Computed properties of Y2Sc3InAl2N8 (Pm)

This crystal was modelled from YSc2AlN4 (R3m; itself made from ScN by substitution) by replacing 25% of the Sc by In in an ordered pattern.

The geometry is from PBEsol (VASP, 520 eV cutoff) under symmetry constraints. Single-point runs followed with r2SCAN (VASP). Values from the machine-learned potential PET-MAD-S 1.6 follow a separate relaxation.

Computing times, on virtual CPUs of a shared server
Method | k-points | One run
PBEsol (VASP) | 8×5×3 | 5.5 min on 2 CPUs
r2SCAN (VASP) | 8×5×3 | 6.3 min on 4 CPUs
PET-MAD-S 1.6 | n/a | under 1 s on 1 CPU
One run is the wall time to compute the 16-atom cell from scratch, at fixed geometry with those k-points, plus any analysis of its bands, orbitals and charges, which differs between methods.

The crystal is monoclinic (Pm). Its primitive cell in POSCAR format:
Y2Sc3InAl2N8
1.0
3.1998 0 0
0 -5.5328 -0.0094
0 1.8268 -10.3134
N Al In Sc Y
8 2 1 3 2
Direct
0.5 0.8653 0.101
0 0.3663 0.0998
0 0.1321 0.3767
0.5 0.6146 0.3791
0 0.8746 0.6391
0.5 0.3898 0.6365
0.5 0.1299 0.8834
0 0.6291 0.8851
0 0.9969 0.9925
0.5 0.4982 0.9926
0.5 0.0018 0.5066
0 0.5018 0.5082
0 0.2549 0.7603
0.5 0.7543 0.7597
0 0.7448 0.2403
0.5 0.2455 0.2392

Property | Method and value
Band gap (eV) | PBEsol gives 0.65, r2SCAN gives 1.14
Formation energy (eV/atom) | PBEsol gives −1.453, PET-MAD-S 1.6 gives −1.574
Volume per atom (Å³) | PBEsol gives 11.42, PET-MAD-S 1.6 gives 11.52
Bulk modulus (GPa) | PET-MAD-S 1.6 gives 188
Harmonic-mean electron mass (m_e) | PBEsol gives 0.330

In PBEsol the gap is direct in this ordered cell; the valence edge is mainly N p; the conduction edge is mainly Sc d and Y d.

At 0 K, PET-MAD-S 1.6 finds no imaginary vibration in a supercell of 32 atoms. Its PBEsol energy of mixing from YSc2AlN4 and YIn2AlN4 in the R3m structure is +15 meV/atom.